Relaxed structures: In3GaPAs3

One point defect at a time was put into In3GaPAs3: In-on-P antisite; As vacancy (next to 4 In); In vacancy (next to 2 As and 2 P). The perfect cell has 32 atoms. Its lattice was held, and the atoms relaxed.

A neutral In-on-P antisite in In3GaPAs3 (P1), 32-atom cell, relaxed in r2SCAN:
32
Lattice="6.9748 -6.3073 0.0095 5.7164 2.1024 7.1819 -1.2584 -8.4098 7.1724" pbc="T T T"
Ga 0.536 -2.022 1.421
As 2.956 -1.968 1.699
In 3.694 -4.006 3.059
P 6.413 -8.37 3.534
In 6.441 -4.251 3.468
In 6.957 -10.514 4.851
In 7.116 -6.374 5.047
In 6.803 -2.014 5.086
As 2.574 -8.423 5.353
As 9.682 -6.383 5.433
As 2.561 -4.23 5.39
In 3.197 -10.541 6.73
In 3.263 -6.342 6.752
In 10.133 -4.194 6.764
In 3.224 -2.175 6.836
As 5.791 -10.519 7.241
As 5.824 -6.358 7.376
As 5.765 -2.09 7.484
Ga 6.343 -12.705 8.346
Ga 6.334 -8.47 8.605
Ga 6.347 -4.241 8.636
As 1.779 -6.281 8.9
As 8.756 -8.383 9.005
As 8.788 -4.153 9.007
In 9.542 -10.512 10.281
In 2.591 -8.354 10.257
In 9.609 -6.267 10.301
P 5.117 -8.444 10.642
P 5.11 -4.22 10.672
In 5.725 -6.345 11.978
As 8.196 -10.533 12.521
As 4.5 -6.359 14.318

A neutral In-on-P antisite in In3GaPAs3 (P1), 32-atom cell, relaxed in PBEsol:
32
Lattice="6.9516 -6.2877 0.0081 5.6959 2.0957 7.1555 -1.2556 -8.3836 7.1476" pbc="T T T"
Ga 0.547 -2.029 1.42
As 2.968 -2.011 1.732
In 3.671 -4.123 3.016
P 6.384 -8.352 3.52
In 6.392 -4.194 3.465
In 6.941 -10.483 4.831
In 7.019 -6.371 5.017
In 6.88 -2.026 5.033
As 2.551 -8.391 5.34
As 9.592 -6.321 5.389
As 2.561 -4.198 5.371
In 3.216 -10.468 6.748
In 3.214 -6.311 6.731
In 10.104 -4.167 6.741
In 3.222 -2.125 6.786
As 5.798 -10.468 7.235
As 5.764 -6.344 7.342
As 5.766 -2.066 7.409
Ga 6.321 -12.65 8.313
Ga 6.324 -8.432 8.59
Ga 6.275 -4.224 8.571
As 1.76 -6.274 8.9
As 8.698 -4.204 8.933
As 8.743 -8.362 8.962
In 2.597 -8.355 10.229
In 9.517 -10.478 10.254
In 9.571 -6.261 10.268
P 5.11 -8.412 10.618
P 5.093 -4.199 10.63
In 5.692 -6.315 11.932
As 8.238 -10.447 12.515
As 4.487 -6.34 14.284

A neutral As vacancy (next to 4 In) in In3GaPAs3 (P1), 32-atom cell, relaxed in r2SCAN:
31
Lattice="6.9748 -6.3073 0.0095 5.7164 2.1024 7.1819 -1.2584 -8.4098 7.1724" pbc="T T T"
As 0.072 -0.022 0.123
Ga 0.601 -2.139 1.373
As 3.032 -2.147 1.861
P 6.395 -8.385 3.479
P 6.375 -4.213 3.528
In 3.747 -4.148 3.483
In 6.641 -10.522 4.831
In 7.044 -6.294 4.919
In 7.003 -2.108 4.893
As 2.628 -8.237 5.416
As 9.623 -6.483 5.426
In 3.196 -2.625 6.507
In 3.187 -5.859 6.624
In 3.16 -10.452 6.804
In 10.166 -4.273 6.831
As 5.783 -10.507 7.335
As 5.776 -6.264 7.289
As 5.751 -2.149 7.266
Ga 6.311 -12.644 8.608
Ga 6.345 -8.368 8.578
Ga 6.392 -4.19 8.561
As 8.806 -8.432 8.822
As 1.793 -6.28 8.889
As 8.792 -4.11 9.083
In 9.536 -6.329 10.249
In 9.521 -10.496 10.276
In 2.594 -8.38 10.26
P 5.136 -4.236 10.634
P 5.154 -8.406 10.658
In 5.758 -6.312 12.076
As 8.324 -10.516 12.59

A neutral As vacancy (next to 4 In) in In3GaPAs3 (P1), 32-atom cell, relaxed in PBEsol:
31
Lattice="6.9516 -6.2877 0.0081 5.6959 2.0957 7.1555 -1.2556 -8.3836 7.1476" pbc="T T T"
As 0.074 -0.019 0.122
Ga 0.595 -2.13 1.373
As 3.023 -2.149 1.866
P 6.38 -8.362 3.477
P 6.333 -4.2 3.524
In 3.713 -4.135 3.509
In 6.688 -10.494 4.825
In 7.015 -6.272 4.902
In 6.972 -2.103 4.876
As 2.619 -8.225 5.396
As 9.591 -6.448 5.402
In 3.18 -2.607 6.453
In 3.158 -5.834 6.563
In 3.153 -10.43 6.783
In 10.13 -4.252 6.818
As 5.724 -2.144 7.241
As 5.767 -10.476 7.306
As 5.739 -6.245 7.258
Ga 6.316 -8.344 8.545
Ga 6.364 -4.184 8.532
Ga 6.279 -12.599 8.584
As 8.78 -8.406 8.765
As 1.787 -6.252 8.84
As 8.762 -4.095 9.069
In 9.499 -10.457 10.232
In 2.585 -8.345 10.214
In 9.515 -6.324 10.214
P 5.13 -8.384 10.623
P 5.12 -4.223 10.601
In 5.735 -6.296 12.027
As 8.291 -10.486 12.537

A neutral In vacancy (next to 2 As and 2 P) in In3GaPAs3 (P1), 32-atom cell, relaxed in r2SCAN:
31
Lattice="6.9748 -6.3073 0.0095 5.7164 2.1024 7.1819 -1.2584 -8.4098 7.1724" pbc="T T T"
Ga 0.574 -2.085 1.413
As 3.054 -2.123 1.762
In 3.747 -4.211 3.217
P 6.483 -8.509 3.52
P 6.327 -4.206 3.524
In 6.951 -6.37 4.848
In 6.96 -2.107 4.909
As 2.128 -4.203 5.324
As 2.603 -8.411 5.373
As 9.543 -6.32 5.404
In 3.136 -6.2 6.71
In 3.144 -2.22 6.722
In 3.343 -10.51 6.774
In 10.203 -4.193 6.79
As 5.942 -10.512 7.219
As -1.158 -8.371 7.284
As 5.752 -6.327 7.276
As 5.76 -2.123 7.301
Ga 6.289 -12.546 8.605
Ga 6.298 -8.451 8.577
Ga 6.286 -4.242 8.612
As 8.755 -8.394 8.984
As 1.778 -6.31 8.978
As 8.754 -4.215 8.978
In 9.673 -10.501 10.289
In 2.602 -8.427 10.286
In 9.692 -6.314 10.305
P 5.137 -8.404 10.681
P 5.203 -4.099 10.7
In 5.724 -6.232 12.015
As 8.307 -10.495 12.543

A neutral In vacancy (next to 2 As and 2 P) in In3GaPAs3 (P1), 32-atom cell, relaxed in PBEsol:
31
Lattice="6.9516 -6.2877 0.0081 5.6959 2.0957 7.1555 -1.2556 -8.3836 7.1476" pbc="T T T"
Ga 0.559 -2.085 1.421
As 3.045 -2.126 1.75
In 3.723 -4.198 3.235
P 6.298 -4.192 3.513
P 6.497 -8.541 3.557
In 6.921 -6.353 4.819
In 6.934 -2.101 4.891
As 1.97 -4.188 5.264
As 2.595 -8.381 5.357
As 9.508 -6.306 5.385
In 3.106 -6.143 6.661
In 3.121 -2.256 6.671
In 3.359 -10.478 6.756
In 10.177 -4.18 6.772
As 5.972 -10.478 7.134
As 5.72 -6.296 7.243
As -1.141 -8.346 7.264
As 5.729 -2.124 7.274
Ga 6.271 -8.427 8.532
Ga 6.261 -12.492 8.571
Ga 6.255 -4.232 8.598
As 8.732 -8.365 8.946
As 1.776 -6.279 8.946
As 8.728 -4.209 8.96
In 2.594 -8.405 10.244
In 9.668 -10.464 10.253
In 9.69 -6.3 10.277
P 5.122 -8.379 10.638
P 5.215 -4.029 10.711
In 5.697 -6.208 11.958
As 8.282 -10.458 12.497
